Crystal record: BaPbZr2O6 (Imm2)

This crystal was derived from BaPbHf2O6 (Imm2; itself a constructed crystal) by replacing Hf by Zr.

Method
VASP relaxed the cell in HSE06, with PBE PAW potentials (O, Zr_sv, Ba_sv_GW, Pb_d), a 520 eV cutoff, Gaussian smearing of 0.02 eV, 25% exact exchange screened at 0.2 1/Å, and energies, forces and stresses corrected to twice the k-points along each axis by r2SCAN's change. A copy was also relaxed with r2SCAN (VASP) and the machine-learned potential SevenNet-l3i5.

Computing times, on virtual CPUs of a shared Intel Xeon server
Method | k-points | One run
HSE06 (VASP) | 3×3×3 | 5.1 min on 16 CPUs
r2SCAN (VASP) | 6×6×6 | 4.5 min on 2 CPUs
TASK (VASP) | 6×6×6 | 7.5 min on 1 CPU
DSH (VASP) | 3×3×3 | 6 min on 12 CPUs
SevenNet-l3i5 | n/a | under 1 s on 1 CPU
One run is the wall time to compute the 10-atom cell from scratch, at fixed geometry with those k-points, plus any analysis of its bands, orbitals and charges, which differs between methods. One run of DSH (VASP) leaves out the run for its permittivity. Semilocal runs correct the energies, forces and stresses of HSE06 (VASP) for a coarse k-mesh, and a single run's time leaves them out.

Spin-orbit coupling is left out of the properties listed below, though the crystal holds Pb. The HSE06 k-mesh is coarse, which can put its gap about 0.05 eV off.

Properties
Property | HSE06 | r2SCAN | SevenNet-l3i5
Band gap (eV) | 4.76 | 3.95 | n/a
Formation energy (eV/atom) | −3.031 | −3.203 | −2.827
Volume per atom (Å³) | 14.68 | 14.79 | 15.36
Harmonic-mean electron mass (m_e) | n/a | 0.606 | n/a
Harmonic-mean hole mass (m_e) | n/a | 1.23 | n/a

In HSE06 the gap is indirect; the conduction edge is mainly Zr d.

Experiment
A sample of this composition has been made, with a cell that fits Pm-3m (Pokharel et al., 2018).

Stability
At 0 K, PBEsol in the program VASP finds it unstable, with imaginary vibration at the zone centre (down to 29i cm⁻¹).

Structure
{"space_group": "Imm2 (No. 44)", "abc_angstrom": [5.905, 8.322, 5.975], "angles": [90, 90, 90], "sites": [["O", "2a", 0, 0, 0.4538], ["O", "2b", 0, 0.5, 0.4772], ["O", "8e", 0.2427, 0.2681, 0.2272], ["Ba", "2a", 0, 0, 0.0038], ["Zr", "4d", 0, 0.246, 0.4986], ["Pb", "2b", 0, 0.5, 0.0671]]}